WRe2O9 (P4/mmm)

The starting structure is that of ReO3 (Pm-3m), with 1/3 of the Re replaced by W in one ordered arrangement.

VASP relaxed the cell in r2SCAN, with PBE PAW potentials (O, W_sv, Re), a 520 eV cutoff, Gaussian smearing of 0.1 eV. A copy was also relaxed with the machine-learned potential PET-OMat-S.

Computing times, on virtual CPUs of a shared server
Method | k-points | One run
r2SCAN (VASP) | 9×9×3 | not given
r2SCAN (GPAW) | 9×9×3 | 5.7 min on 8 CPUs
rSCAN (GPAW) | 9×9×3 | 6 min on 8 CPUs
PET-OMat-S | n/a | under 1 s on 1 CPU
One run is the wall time to compute the 12-atom cell from scratch, at fixed geometry with those k-points, plus any analysis of its bands, orbitals and charges, which differs between methods.

The density of states is a broadened average over interpolated bands, and can be 20% or more from the value at the Fermi level itself.

Property | Method and value
Formation energy (eV/atom) | r2SCAN gives −1.871
Bulk modulus (GPa) | PET-OMat-S gives 231
Density of states within 0.4 eV of E_F (states/eV per atom) | r2SCAN gives 0.15

At 0 K, PET-OMat-S finds it unstable, with imaginary vibration in a supercell of 48 atoms (down to 111i cm⁻¹).

{"space_group": "P4/mmm (No. 123)", "abc_angstrom": [3.779, 3.779, 11.339], "angles": [90, 90, 90], "sites": [["O", "2g", 0, 0, 0.1686], ["O", "2f", 0, 0.5, 0], ["O", "1b", 0, 0, 0.5], ["O", "4i", 0, 0.5, 0.3344], ["W", "1a", 0, 0, 0], ["Re", "2g", 0, 0, 0.334]]}